In2Ga4SeS5 (Cm)

The starting structure is that of GaS (R-3m), with 1/3 of the Ga replaced by In and 1/6 of the S replaced by Se in one ordered arrangement.

The geometry is from r2SCAN+D3(BJ) (VASP, 450 eV cutoff) under symmetry constraints. Single-point runs followed with G0W0@r2SCAN (VASP).

Computing times, on virtual CPUs of a shared Intel Xeon server
Method | k-points | One run
r2SCAN+D3(BJ) (VASP) | 7×3×7 | not given
r2SCAN+D3(BJ) (GPAW) | 7×3×7 | 13 min on 8 CPUs
r2SCAN (GPAW) | 7×3×7 | 15 min on 8 CPUs
HSE06+D3(BJ) (VASP) | 4×2×4 | not given
CAM-B3LYP (VASP) | 4×2×4 | not given
G0W0@r2SCAN (VASP) | 3×2×3 | not given
evGW@r2SCAN (VASP) | 3×2×3 | not given
One run is the wall time to compute the 12-atom cell from scratch, at fixed geometry with those k-points, plus any analysis of its bands, orbitals and charges, which differs between methods.

The G0W0@r2SCAN gap is rough, as its basis and k-mesh aren't fully converged. The formation energy's elemental references include the S8 molecule.

{"space_group": "Cm (No. 8)", "abc_angstrom": [19.131, 3.695, 9.103], "angles": [90, 118.08, 90], "sites": [["S", "2a", 0.5097, 0, 0.7356], ["S", "2a", 0.4846, 0, 0.2547], ["S", "2a", 0.847, 0, 0.3898], ["S", "2a", 0.8283, 0, 0.9562], ["S", "2a", 0.1757, 0, 0.0593], ["Ga", "2a", 0.0344, 0, 0.9166], ["Ga", "2a", 0.9641, 0, 0.0828], ["Ga", "2a", 0.3711, 0, 0.5692], ["Ga", "2a", 0.7073, 0, 0.2406], ["Se", "2a", 0.1459, 0, 0.6276], ["In", "2a", 0.6326, 0, 0.4161], ["In", "2a", 0.2994, 0, 0.7516]]}

Property | Method and value
Band gap (eV) | r2SCAN+D3(BJ) gives 1.50, G0W0@r2SCAN gives 2.28
Formation energy (eV/atom) | r2SCAN+D3(BJ) gives −0.743
Volume per atom (Å³) | r2SCAN+D3(BJ) gives 23.66
Harmonic-mean electron mass (m_e) | r2SCAN+D3(BJ) gives 0.200

In r2SCAN+D3(BJ) the gap is direct; the valence edge is mainly S p; the conduction edge is mainly Ga s and S s. evGW@r2SCAN tends to overestimate gaps. The self-consistent evGW@r2SCAN in the program VASP gives a band gap of 2.51 eV. CAM-B3LYP typically makes a semiconductor's gap 2.5 eV too wide. The hybrid CAM-B3LYP in the program VASP disagrees on the band gap, giving 4.64 eV. LDA in the program GPAW disagrees on the band gap, giving 0.85 eV.

At 0 K, the machine-learned potential SevenNet-l3i5+D3(BJ) finds no imaginary vibration in a supercell of 48 atoms.